HfZrNiS4 (Cm)

This crystal was derived from Zr2NiS4 (Cm) by replacing 50% of the Zr by Hf in an ordered pattern.

Method
We optimised the atoms and lattice with plane-wave HSE06 in our DFT code, keeping the symmetry. For comparison we relaxed it with r2SCAN (our DFT code), AM05+U (VASP; U = 6.4 eV on Ni d) and the machine-learned potential MACE-MPA-0+D3(BJ).

Computing times, on virtual CPUs of a shared AMD EPYC server
Method | k-points | One run
HSE06 (our DFT code) | 7×5×7 | 57 s on 4 CPUs
r2SCAN (our DFT code) | 7×5×7 | 77 s on 1 CPU
AM05+U (VASP) | 7×5×7 | not given
r2SCAN+rVV10 (our DFT code) | 7×5×7 | 43 s on 1 CPU
TPSSh (VASP) | 4×3×4 | not given
MACE-MPA-0+D3(BJ) | n/a | under 1 s on 1 CPU
One run is the wall time to compute the 7-atom cell from scratch, at fixed geometry with those k-points, plus any analysis of its bands, orbitals and charges, which differs between methods. Semilocal runs correct the energies, forces and stresses of TPSSh (VASP) for a coarse k-mesh, and a single run's time leaves them out.

The properties listed below are for a state with no moment on Ni. The formation energy's elemental references include the S8 molecule.

Structure
The crystal is monoclinic (Cm). Its primitive cell in POSCAR format:
HfZrNiS4
1.0
0 3.668 0
-2.9798 0 5.5185
6.6096 -1.834 0.0294
S Ni Hf Zr
4 1 1 1
Direct
0.9495 0.6065 0.8991
0.6995 0.6995 0.3989
0.4534 0.1273 0.9067
0.1987 0.1946 0.3974
0.9983 0.9979 0.9965
0.8219 0.1473 0.6439
0.3306 0.6705 0.6613

Properties
Property | Method and value
Band gap (eV) | HSE06 gives 0.85, r2SCAN gives 0.22, AM05+U gives 0.17
Formation energy (eV/atom) | HSE06 gives −1.529, r2SCAN gives −1.571, MACE-MPA-0+D3(BJ) gives −1.492
Volume per atom (Å³) | HSE06 gives 19.16, r2SCAN gives 19.13, AM05+U gives 18.15, MACE-MPA-0+D3(BJ) gives 18.50
Bulk modulus (GPa) | MACE-MPA-0+D3(BJ) gives 92
Shear modulus (GPa) | MACE-MPA-0+D3(BJ) gives 44
Debye temperature from elasticity (K) | MACE-MPA-0+D3(BJ) gives 346

Stability
At 0 K, HSE06 finds no imaginary vibration at the zone centre.